Relaxed structures: Hf2Zr2C3N

One point defect at a time was put into Hf2Zr2C3N: C vacancy (next to 3 Hf and 3 Zr); C-on-N antisite. The perfect cell has 32 atoms. Its lattice was held, and the atoms relaxed.

Hf2Zr2C3N (R3m), relaxed in r2SCAN (VASP):
{"group": "R3m", "cell": {"a": 3.287, "c": 32.165}, "sites": [["C", "3a", 0, 0, 0.2519], ["C", "3a", 0, 0, 0.5016], ["C", "3a", 0, 0, 0.7482], ["Hf", "3a", 0, 0, 0.6235], ["Hf", "3a", 0, 0, 0.8748], ["N", "3a", 0, 0, 0.9984], ["Zr", "3a", 0, 0, 0.1258], ["Zr", "3a", 0, 0, 0.3757]]}

A neutral C vacancy (next to 3 Hf and 3 Zr) in Hf2Zr2C3N (R3m), 32-atom cell, relaxed in r2SCAN (VASP):
{"group": "R3m", "cell": {"a": 6.574, "c": 32.165}, "sites": [["C", "3a", 0, 0, 0.2504], ["C", "3a", 0, 0, 0.7494], ["C", "9b", 0.0016, 0.5008, 0.2515], ["C", "9b", 0.1667, 0.3334, 0.8318], ["C", "9b", 0.1678, 0.3355, 0.0818], ["Hf", "3a", 0, 0, 0.1253], ["Hf", "3a", 0, 0, 0.3769], ["Hf", "9b", 0.1675, 0.3351, 0.7091], ["Hf", "9b", 0.1716, 0.3433, 0.457], ["N", "3a", 0, 0, 0.0016], ["N", "9b", 0.167, 0.334, 0.335], ["Zr", "3a", 0, 0, 0.6239], ["Zr", "3a", 0, 0, 0.8738], ["Zr", "9b", 0.0013, 0.5006, 0.6249], ["Zr", "9b", 0.0089, 0.5044, 0.8756]]}

A neutral C vacancy (next to 3 Hf and 3 Zr) in Hf2Zr2C3N (R3m), 32-atom cell, relaxed in PBE (VASP):
{"group": "R3m", "cell": {"a": 6.587, "c": 32.215}, "sites": [["C", "3a", 0, 0, 0.2505], ["C", "3a", 0, 0, 0.7498], ["C", "9b", 0.0001, 0.5, 0.5013], ["C", "9b", 0.0022, 0.5011, 0.2513], ["C", "9b", 0.1675, 0.335, 0.082], ["Hf", "3a", 0, 0, 0.6232], ["Hf", "3a", 0, 0, 0.8747], ["Hf", "9b", 0.0017, 0.5008, 0.6244], ["Hf", "9b", 0.0096, 0.5048, 0.8763], ["N", "3a", 0, 0, 0.9986], ["N", "9b", 0.0006, 0.5003, 0.9986], ["Zr", "3a", 0, 0, 0.1261], ["Zr", "3a", 0, 0, 0.3761], ["Zr", "9b", 0.1673, 0.3346, 0.7084], ["Zr", "9b", 0.1711, 0.3423, 0.4576]]}

A neutral C-on-N antisite in Hf2Zr2C3N (R3m), 32-atom cell, relaxed in r2SCAN (VASP):
{"group": "R3m", "cell": {"a": 6.574, "c": 32.165}, "sites": [["C", "3a", 0, 0, 0.0011], ["C", "3a", 0, 0, 0.2511], ["C", "3a", 0, 0, 0.4986], ["C", "3a", 0, 0, 0.7487], ["C", "9b", 0.0013, 0.5006, 0.2514], ["C", "9b", 0.1667, 0.3334, 0.8319], ["C", "9b", 0.1674, 0.3347, 0.0819], ["Hf", "3a", 0, 0, 0.125], ["Hf", "3a", 0, 0, 0.3766], ["Hf", "9b", 0.1667, 0.3334, 0.4582], ["Hf", "9b", 0.167, 0.3341, 0.7093], ["N", "9b", 0.1667, 0.3335, 0.3349], ["Zr", "3a", 0, 0, 0.6243], ["Zr", "3a", 0, 0, 0.8742], ["Zr", "9b", 0, 0.5, 0.8743], ["Zr", "9b", 0.001, 0.5005, 0.6249]]}

A neutral C-on-N antisite in Hf2Zr2C3N (R3m), 32-atom cell, relaxed in PBE (VASP):
{"group": "R3m", "cell": {"a": 6.587, "c": 32.215}, "sites": [["C", "3a", 0, 0, 0.2511], ["C", "3a", 0, 0, 0.5012], ["C", "3a", 0, 0, 0.749], ["C", "3a", 0, 0, 0.9991], ["C", "9b", 0, 0.5, 0.5012], ["C", "9b", 0.0012, 0.5006, 0.2513], ["C", "9b", 0.1672, 0.3345, 0.0821], ["Hf", "3a", 0, 0, 0.6236], ["Hf", "3a", 0, 0, 0.875], ["Hf", "9b", 0, 0.5, 0.8751], ["Hf", "9b", 0.0007, 0.5004, 0.6241], ["N", "9b", 0.0002, 0.5001, 0.9986], ["Zr", "3a", 0, 0, 0.1256], ["Zr", "3a", 0, 0, 0.3757], ["Zr", "9b", 0, 0.5, 0.1256], ["Zr", "9b", 0.1671, 0.3343, 0.7085]]}
